Relaxed structures: TaS4

In TaS4, a fraction x of the Ta atoms was replaced by Nb. Every composition used one cell of 10 atoms with 2 of these sites, and the atoms and the lattice relaxed.

TaNbS8 (P422), relaxed in WC (GPAW):
{"group": "P422", "cell": {"a": 5.478, "c": 6.102}, "sites": [["Nb", "1a", 0, 0, 0], ["S", "8p", 0.1293, 0.3478, 0.2505], ["Ta", "1b", 0, 0, 0.5]]}
